Relaxed structures: WP2

Biaxial strain was applied to WP2 in the (100) plane. Positive strain is tensile. The atoms and the rest of the lattice relaxed, so that the only stress is the imposed one.

WP2 (C2/m), -2% biaxial strain in the (100) plane, relaxed in PBEsol (VASP):
{"group": "C2/m", "cell": {"a": 8.498, "b": 3.086, "c": 7.304, "beta": 118.32}, "sites": [["P", "4i", 0.1015, 0.5, 0.3979], ["P", "4i", 0.1378, 0, 0.0264], ["W", "4i", 0.1565, 0, 0.7051]]}

WP2 (C2/m), -1% biaxial strain in the (100) plane, relaxed in PBEsol (VASP):
{"group": "C2/m", "cell": {"a": 8.479, "b": 3.118, "c": 7.378, "beta": 118.78}, "sites": [["P", "4i", 0.1014, 0.5, 0.3987], ["P", "4i", 0.1381, 0, 0.0253], ["W", "4i", 0.1571, 0, 0.7057]]}

WP2 (C2/m), +1% biaxial strain in the (100) plane, relaxed in PBEsol (VASP):
{"group": "C2/m", "cell": {"a": 8.447, "b": 3.181, "c": 7.527, "beta": 119.65}, "sites": [["P", "4i", 0.1007, 0.5, 0.3996], ["P", "4i", 0.1389, 0, 0.024], ["W", "4i", 0.1581, 0, 0.7067]]}

WP2 (C2/m), +2% biaxial strain in the (100) plane, relaxed in PBEsol (VASP):
{"group": "C2/m", "cell": {"a": 8.432, "b": 3.212, "c": 7.602, "beta": 120.07}, "sites": [["P", "4i", 0.1002, 0.5, 0.3998], ["P", "4i", 0.1393, 0, 0.0235], ["W", "4i", 0.1586, 0, 0.7072]]}

WP2 (C2/m), +2% biaxial strain in the (100) plane, other dimensions held, relaxed in PBEsol (VASP):
{"group": "C2/m", "cell": {"a": 8.502, "b": 3.212, "c": 7.602, "beta": 119.72}, "sites": [["P", "4i", 0.1, 0.5, 0.3999], ["P", "4i", 0.1394, 0, 0.0244], ["W", "4i", 0.158, 0, 0.7069]]}
